Ta4CoNi (Cccm)

Ta4CoNi was modelled from Ta2Ni (I4/mcm) by making a 1 + 1 superlattice of Ni and Co (110) planes, then rearranging the Co and Ni atoms into a pattern of space group Cccm.

We optimised the atoms and lattice with plane-wave r2SCAN in VASP, keeping the symmetry. We then ran the hybrid HSE06 (VASP) on the result. For comparison we relaxed it with PBEsol (VASP) and the machine-learned potential PET-OMat-S.

Computing times, on virtual CPUs of a shared AMD EPYC server
Method | k-points | One run
r2SCAN (VASP) | 7×7×4 | not given
r2SCAN (GPAW) | 7×7×4 | 8.7 min on 8 CPUs
PBEsol (VASP) | 7×7×4 | not given
MS-B86bl (VASP) | 7×7×4 | not given
HSE06 (VASP) | 6×6×4 | not given
PET-OMat-S | n/a | under 1 s on 1 CPU
One run is the wall time to compute the 12-atom cell from scratch, at fixed geometry with those k-points, plus any analysis of its bands, orbitals and charges, which differs between methods. HSE06 (VASP) takes its exact exchange from every second k-point along each axis.

The properties listed below are for a state with no moment on Co or Ni. HSE06 tends to make a metal's bands too wide and its moments too large, so a GGA is often nearer to measurement. The density of states is a broadened average over interpolated bands, and can be 20% or more from the value at the Fermi level itself. The k-mesh alone can make changes of about 3% in the density of states, so its trend here is hardly resolved.

data_Ta4CoNi
_symmetry_space_group_name_H-M 'Cccm'
_symmetry_Int_Tables_number 66
_cell_length_a 4.907
_cell_length_b 8.689
_cell_length_c 8.671
_cell_angle_alpha 90
_cell_angle_beta 90
_cell_angle_gamma 90
loop_
_atom_site_label
_atom_site_fract_x
_atom_site_fract_y
_atom_site_fract_z
Co1 0 0 0.25
Ni1 0 0.5 0.25
Ta1 0.25 0.25 0.1602
Ta2 0.2523 0.59 0

At 0 K, PET-OMat-S finds no imaginary vibration in a supercell of 48 atoms.

Formation energy (eV/atom): r2SCAN gives −0.214, PBEsol gives −0.258, PET-OMat-S gives −0.243
Volume per atom (Å³): r2SCAN gives 15.40, PBEsol gives 15.13, PET-OMat-S gives 15.57
Bulk modulus (GPa): PET-OMat-S gives 209
Density of states within 0.4 eV of E_F (states/eV per atom): r2SCAN gives 0.85, HSE06 gives 0.62, PBEsol gives 0.90

It has no band gap in r2SCAN. It has none in HSE06 either.